Crystal record: Ti3Ni2Ga3 (P-62m)

This crystal was modelled from Ti3Rh2In3 (P-62m) by replacing Rh by Ru, then replacing In by Ga, then replacing Ru by Ni.

r2SCAN: meta-GGA DFT (VASP), gave the structure
PBEsol: plane-wave DFT (GPAW), relaxed for itself
MACE-MPA-0: machine-learned potential, relaxed for itself
rev-vdW-DF2: plane-wave DFT (VASP), at the r2SCAN geometry

Computing times, on virtual CPUs of a shared AMD EPYC server
Method | k-points | One run
r2SCAN (VASP) | 7×7×13 | not given
PBEsol (GPAW) | 7×7×13 | 2.6 min on 4 CPUs
rev-vdW-DF2 (VASP) | 7×7×13 | not given
MS1 (VASP) | 7×7×13 | not given
MACE-MPA-0 | n/a | under 1 s on 1 CPU
One run is the wall time to compute the 8-atom cell from scratch, at fixed geometry with those k-points, plus any analysis of its bands, orbitals and charges, which differs between methods.

A machine-learned potential finds that this structure, once disturbed, distorts and gains at least 13 meV per atom. The properties listed below are for a state with no moment on Ni. The density of states is a broadened average over interpolated bands, and can be 20% or more from the value at the Fermi level itself.

Property | Method and value
Formation energy (eV/atom) | r2SCAN gives −0.522, PBEsol gives −0.529, MACE-MPA-0 gives −0.492
Volume per atom (Å³) | r2SCAN gives 14.44, PBEsol gives 14.23, MACE-MPA-0 gives 14.59
Bulk modulus (GPa) | MACE-MPA-0 gives 133
Density of states at E_F (states/eV per atom) | r2SCAN gives 0.70, PBEsol gives 0.79, rev-vdW-DF2 gives 0.81

It has no band gap in r2SCAN, and the states at the Fermi level are mainly Ti d and Ni d.

At 0 K, MACE-MPA-0 finds it unstable, with imaginary vibration in a supercell of 16 atoms (down to 111i cm⁻¹).

The crystal is hexagonal (P-62m). Its primitive cell in POSCAR format:
Ti3Ni2Ga3
1.0
6.6023 0 0
-3.3012 5.7178 0
0 0 3.0591
Ti Ni Ga
3 2 3
Direct
0 0.587 0
0.587 0 0
0.413 0.413 0
0.6667 0.3333 0.5
0.3333 0.6667 0.5
0 0.237 0.5
0.237 0 0.5
0.763 0.763 0.5